Relaxed structures: AlAs

The amount of Sn in AlAs was varied, by putting it in place of one Al atom in cells of 32, 16 and 8 atoms. In each cell the atoms and the lattice relaxed.

Sn substituting for Al in AlAs (F-43m), 6.25% Sn, spin-polarized, relaxed in r2SCAN (VASP):
{"group": "I-43m", "cell": {"a": 11.421}, "sites": [["Al", "6b", 0, 0, 0.5], ["Al", "24g", 0.0006, 0.2529, 0.7471], ["As", "8c", 0.1351, 0.1351, 0.1351], ["As", "24g", 0.1237, 0.1237, 0.6253], ["Sn", "2a", 0, 0, 0]]}

Sn substituting for Al in AlAs (F-43m), 6.25% Sn, spin-polarized, relaxed in PBEsol (GPAW):
{"group": "I-43m", "cell": {"a": 11.43}, "sites": [["Al", "6b", 0, 0, 0.5], ["Al", "24g", 0.001, 0.2527, 0.7473], ["As", "8c", 0.1342, 0.1342, 0.1342], ["As", "24g", 0.1239, 0.1239, 0.6252], ["Sn", "2a", 0, 0, 0]]}

Sn substituting for Al in AlAs (F-43m), 12.5% Sn, spin-polarized, relaxed in r2SCAN (VASP):
{"group": "F-43m", "cell": {"a": 11.475}, "sites": [["Al", "4b", 0, 0, 0.5], ["Al", "24g", 0.0019, 0.25, 0.75], ["As", "16e", 0.1247, 0.1247, 0.6247], ["As", "16e", 0.1328, 0.1328, 0.1328], ["Sn", "4a", 0, 0, 0]]}

Sn substituting for Al in AlAs (F-43m), 12.5% Sn, spin-polarized, relaxed in PBEsol (GPAW):
{"group": "F-43m", "cell": {"a": 11.475}, "sites": [["Al", "4a", 0, 0, 0], ["Al", "24g", 0.0028, 0.25, 0.25], ["As", "16e", 0.1245, 0.1245, 0.1245], ["As", "16e", 0.1323, 0.1323, 0.6323], ["Sn", "4b", 0, 0, 0.5]]}

Sn substituting for Al in AlAs (F-43m), 25% Sn, spin-polarized, relaxed in r2SCAN (VASP):
{"group": "P-43m", "cell": {"a": 5.815}, "sites": [["Al", "3c", 0, 0.5, 0.5], ["As", "4e", 0.2658, 0.2658, 0.7342], ["Sn", "1a", 0, 0, 0]]}

Sn substituting for Al in AlAs (F-43m), 25% Sn, spin-polarized, relaxed in PBEsol (GPAW):
{"group": "P-43m", "cell": {"a": 5.812}, "sites": [["Al", "3c", 0, 0.5, 0.5], ["As", "4e", 0.2651, 0.2651, 0.7349], ["Sn", "1a", 0, 0, 0]]}

Sn substituting for Al in AlAs (F-43m), 25% Sn, spin-polarized, relaxed in LDA (VASP):
{"group": "P-43m", "cell": {"a": 5.772}, "sites": [["Al", "3c", 0, 0.5, 0.5], ["As", "4e", 0.2654, 0.2654, 0.7346], ["Sn", "1a", 0, 0, 0]]}
